Relaxed structures: SnPtS2Se2

One point defect at a time was put into SnPtS2Se2: Pt vacancy; Se-on-Pt antisite; Sn-on-Pt antisite. The perfect cell has 24 atoms. Its lattice was held, and the atoms relaxed.

SnPtS2Se2 (P3m1), relaxed in PBE+D3(BJ) (VASP):
{"group": "P3m1", "cell": {"a": 3.694, "c": 11.113}, "sites": [["Pt", "1b", "1/3", "2/3", 0.8624], ["S", "1a", 0, 0, 0.5206], ["S", "1c", "2/3", "1/3", 0.7576], ["Se", "1a", 0, 0, 0.9801], ["Se", "1b", "1/3", "2/3", 0.241], ["Sn", "1c", "2/3", "1/3", 0.3883]]}

A neutral Pt vacancy in SnPtS2Se2 (P3m1), 24-atom cell, relaxed in PBE+D3(BJ) (VASP):
23
Lattice="7.3878 0 0 -3.6939 6.398 0 0 0 11.1128" pbc="T T T"
Se -1.644 3.111 0.176
Se -0.112 6.15 0.337
Se 2.242 2.737 0.782
Pt 3.974 4.434 1.417
Pt 5.441 1.015 1.513
Pt 0.27 4.002 1.59
S -1.469 5.571 2.178
S 3.637 2.346 2.59
S 2.031 5.318 2.683
S -0.194 1.995 2.785
S 3.62 0.04 5.334
S 1.74 3.255 5.327
S 5.47 3.299 5.315
S 7.321 0.046 5.359
Sn -0.083 2.185 6.803
Sn 3.612 2.193 6.766
Sn 1.768 5.382 6.818
Sn -1.931 5.379 6.866
Se 5.434 1.131 8.442
Se 1.781 1.143 8.457
Se -0.053 4.297 8.466
Se 3.587 4.275 8.476
Se 3.347 6.321 11.054

A neutral Se-on-Pt antisite in SnPtS2Se2 (P3m1), 24-atom cell, relaxed in PBE+D3(BJ) (VASP):
{"group": "P3m1", "cell": {"a": 7.388, "c": 11.113}, "sites": [["Pt", "3d", 0.5007, 0.0013, 0.1374], ["S", "1b", "1/3", "2/3", 0.2425], ["S", "1c", "2/3", "1/3", 0.4792], ["S", "3d", 0.1662, 0.3324, 0.4791], ["S", "3d", 0.3557, 0.1779, 0.2501], ["Se", "1a", 0, 0, 0.1404], ["Se", "1a", 0, 0, 0.7584], ["Se", "1c", "2/3", "1/3", 0.0178], ["Se", "3d", 0.1724, 0.3447, 0.0117], ["Se", "3d", 0.5006, 0.0011, 0.7598], ["Sn", "1b", "1/3", "2/3", 0.6123], ["Sn", "3d", 0.3335, 0.1667, 0.6118]]}

A neutral Sn-on-Pt antisite in SnPtS2Se2 (P3m1), 24-atom cell, relaxed in PBE+D3(BJ) (VASP):
{"group": "P3m1", "cell": {"a": 7.388, "c": 11.113}, "sites": [["Pt", "3d", 0.3335, 0.1668, 0.1351], ["S", "1a", 0, 0, 0.4822], ["S", "1c", "2/3", "1/3", 0.2408], ["S", "3d", 0, 0.5, 0.481], ["S", "3d", 0.1555, 0.3109, 0.2492], ["Se", "1a", 0, 0, 0.0163], ["Se", "1b", "1/3", "2/3", 0.761], ["Se", "3d", 0.3333, 0.1666, 0.7606], ["Se", "3d", 0.5103, 0.0206, 0.0084], ["Sn", "1b", "1/3", "2/3", 0.1423], ["Sn", "1c", "2/3", "1/3", 0.6137], ["Sn", "3d", 0.1662, 0.3323, 0.6137]]}
